Computed properties of Ca2MnSeO6 (I4/m)

This crystal was modelled from Sr2MnTeO6 (I4/m) by replacing Te by Se, then replacing Sr by Ca.

The DFT code relaxed the cell in r2SCAN, with the DFT code's soft PAW datasets, plane waves to 500 eV, Gaussian smearing of 0.1 eV. A copy was also relaxed with the hybrid HSE06 and PBEsol.

Computing times, on virtual CPUs of a shared Intel Xeon server
Method | k-points | One run
r2SCAN | 7×7×7 | 2.2 min on 2 CPUs
PBEsol | 7×7×7 | 2.7 min on 1 CPU
r2SCAN (second run) | 7×7×7 | 66 s on 2 CPUs
HSE06 | 7×7×7 | 2.4 min on 8 CPUs
PBEsol+DMFT (w2dynamics) | 8×8×8 | not given
One run is the wall time to compute the 10-atom cell from scratch, at fixed geometry with those k-points, plus any analysis of its bands, orbitals and charges, which differs between methods. DMFT's k-points and times are for primitive cells, which can have fewer atoms, and one run covers its bands and all the iterations of its loop.

A machine-learned potential finds that this structure, once disturbed, distorts and gains at least 31 meV per atom. The formation energy's elemental references include antiferromagnetic fcc Mn. Bulk Ca2MnSeO6 was computed with parallel spins. At its relaxed geometry under PBEsol, the lower of two antiparallel starts ends about 40 meV per magnetic atom lower, so the moment, gap and stability given are not the ground state's.

data_Ca2MnSeO6
_symmetry_space_group_name_H-M 'I4/m'
_symmetry_Int_Tables_number 87
_cell_length_a 5.34
_cell_length_b 5.34
_cell_length_c 7.778
_cell_angle_alpha 90
_cell_angle_beta 90
_cell_angle_gamma 90
loop_
_atom_site_label
_atom_site_fract_x
_atom_site_fract_y
_atom_site_fract_z
O1 0 0 0.247
O2 0.1861 0.3043 0
Mn1 0 0 0
Ca1 0 0.5 0.25
Se1 0 0 0.5

At 0 K, r2SCAN finds it unstable in this magnetic order.

Method | Band gap (eV) | Formation energy (eV/atom) | Spin moment per atom (μB) | Volume per atom (Å³)
r2SCAN | 0.12 | −2.080 | 0.30 | 11.09
HSE06 | 0.02 | −1.825 | 0.30 | 11.03
PBEsol | 0.39 | −1.980 | 0.30 | 10.98

The r2SCAN gap is so narrow that the bands may be crossed or inverted. Dynamical mean-field theory (PBEsol+DMFT in w2dynamics; U = 6.8 eV and J = 0.76 eV on Mn d; a static U of 8 eV on O p and 3 eV on Se p) describes the paramagnet at 600 K. Such results depend on U and J, and a gap is typically 0.6 eV off. The paramagnet is an insulator, whose states are 11% Mn d just below the gap and 60% just above. It has a gap of about 0.8 eV and unscreened d moments of up to 3.1 μB.